Relaxed structures: GeO

Sheets with different numbers of (001) layers were taken from layered GeO, stacked as in the bulk. Each sheet stands free in vacuum, and its atoms and in-plane lattice relaxed.

A sheet of GeO (P4/nmm), 1 layer, unstable to distortion according to a learned potential, relaxed in r2SCAN+rVV10 (VASP):
4
Lattice="3.5332 0 0 0 3.5332 0 0 0 15.0824" pbc="T T F"
Ge 1.767 0 6.483
O 0 0 7.541
O 1.767 1.767 7.541
Ge 0 1.767 8.6

A sheet of GeO (P4/nmm), 1 layer, unstable to distortion according to a learned potential, relaxed in rev-vdW-DF2 (VASP):
4
Lattice="3.5859 0 0 0 3.5859 0 0 0 15.0824" pbc="T T F"
Ge 1.793 0 6.475
O 0 0 7.541
O 1.793 1.793 7.541
Ge 0 1.793 8.607

A sheet of GeO (P4/nmm), 2 layers, relaxed in r2SCAN+rVV10 (VASP):
8
Lattice="3.5428 0 0 0 3.5428 0 0 0 19.4714" pbc="T T F"
Ge 1.771 0 6.51
O 0 0 7.56
O 1.771 1.771 7.56
Ge 0 1.771 8.602
Ge 1.771 0 10.869
O 0 0 11.911
O 1.771 1.771 11.911
Ge 0 1.771 12.961

A sheet of GeO (P4/nmm), 2 layers, relaxed in rev-vdW-DF2 (VASP):
8
Lattice="3.5945 0 0 0 3.5945 0 0 0 19.4714" pbc="T T F"
Ge 1.797 0 6.459
O 0 0 7.517
O 1.797 1.797 7.517
Ge 0 1.797 8.568
Ge 1.797 0 10.903
O 0 0 11.954
O 1.797 1.797 11.954
Ge 0 1.797 13.012

A sheet of GeO (P4/nmm), 3 layers, relaxed in r2SCAN+rVV10 (VASP):
12
Lattice="3.5464 0 0 0 3.5464 0 0 0 23.8603" pbc="T T F"
Ge 1.773 0 6.549
O 0 0 7.598
O 1.773 1.773 7.598
Ge 0 1.773 8.639
Ge 1.773 0 10.898
O 0 0 11.93
O 1.773 1.773 11.93
Ge 0 1.773 12.963
Ge 1.773 0 15.221
O 0 0 16.262
O 1.773 1.773 16.262
Ge 0 1.773 17.311

A sheet of GeO (P4/nmm), 3 layers, relaxed in rev-vdW-DF2 (VASP):
12
Lattice="3.5981 0 0 0 3.5981 0 0 0 23.8603" pbc="T T F"
Ge 1.799 0 6.448
O 0 0 7.505
O 1.799 1.799 7.505
Ge 0 1.799 8.555
Ge 1.799 0 10.886
O 0 0 11.93
O 1.799 1.799 11.93
Ge 0 1.799 12.974
Ge 1.799 0 15.305
O 0 0 16.355
O 1.799 1.799 16.355
Ge 0 1.799 17.412

A sheet of GeO (P4/nmm), 5 layers, relaxed in r2SCAN+rVV10 (VASP):
20
Lattice="3.5501 0 0 0 3.5501 0 0 0 32.6381" pbc="T T F"
Ge 1.775 0 6.655
O 0 0 7.702
O 1.775 1.775 7.702
Ge 0 1.775 8.74
Ge 1.775 0 10.996
O 0 0 12.027
O 1.775 1.775 12.027
Ge 0 1.775 13.058
Ge 1.775 0 15.288
O 0 0 16.319
O 1.775 1.775 16.319
Ge 0 1.775 17.35
Ge 1.775 0 19.58
O 0 0 20.611
O 1.775 1.775 20.611
Ge 0 1.775 21.642
Ge 1.775 0 23.898
O 0 0 24.936
O 1.775 1.775 24.936
Ge 0 1.775 25.983

A sheet of GeO (P4/nmm), 5 layers, relaxed in rev-vdW-DF2 (VASP):
20
Lattice="3.6003 0 0 0 3.6003 0 0 0 32.6381" pbc="T T F"
Ge 1.8 0 6.429
O 0 0 7.485
O 1.8 1.8 7.485
Ge 0 1.8 8.535
Ge 1.8 0 10.864
O 0 0 11.907
O 1.8 1.8 11.907
Ge 0 1.8 12.95
Ge 1.8 0 15.276
O 0 0 16.319
O 1.8 1.8 16.319
Ge 0 1.8 17.362
Ge 1.8 0 19.688
O 0 0 20.731
O 1.8 1.8 20.731
Ge 0 1.8 21.774
Ge 1.8 0 24.104
O 0 0 25.153
O 1.8 1.8 25.153
Ge 0 1.8 26.209
